Tetragonal GeSc2Se2Te2 from first principles

This crystal was derived from GeSb2Se2Te2 (I-4m2; itself made from GeSb2Te4 by substitution) by replacing Sb by Sc.

Structure relaxed by PBEsol in the program GPAW. Also run on that structure: r2SCAN+rVV10 (VASP). Relaxed separately: the machine-learned potential PET-OMAD-S and PBE (VASP).

Computing times, on virtual CPUs of a shared server
Method | k-points | One run
PBEsol (GPAW) | 6×6×6 | 3.7 min on 2 CPUs
PBE (VASP) | 6×6×6 | not given
r2SCAN+rVV10 (VASP) | 6×6×6 | not given
PET-OMAD-S | n/a | under 1 s on 1 CPU
One run is the wall time to compute the 7-atom cell from scratch, at fixed geometry with those k-points, plus any analysis of its bands, orbitals and charges, which differs between methods.

A machine-learned potential finds that this structure, once disturbed, distorts and gains at least 6 meV per atom. Spin-orbit coupling is left out of the properties listed below, though the crystal holds Te.

Property | PBEsol | PET-OMAD-S | r2SCAN+rVV10 | PBE
Band gap (eV) | 0.00 | n/a | 0.24 | 0.15
Formation energy (eV/atom) | −0.991 | −0.989 | n/a | −0.976
Volume per atom (Å³) | 25.49 | 25.56 | n/a | 26.88

It has no band gap in PBEsol.

At 0 K, PET-OMAD-S finds it unstable, with imaginary vibration at the zone centre (down to 63i cm⁻¹).

The crystal is tetragonal (I-4m2). Its primitive cell in fractional coordinates:
a, b, c = 6.943, 6.943, 6.943 Å; α, β, γ = 132.52°, 132.52°, 69.41°
Ge 0 0 0
Se 0.489 0.989 0.5
Se 0.011 0.511 0.5
Sc 0.5 0.5 0
Sc 0.25 0.75 0.5
Te 0.2532 0.2532 0
Te 0.7468 0.7468 0

Ge has 4 Se at 2.80 and 2 Te at 2.89 Å.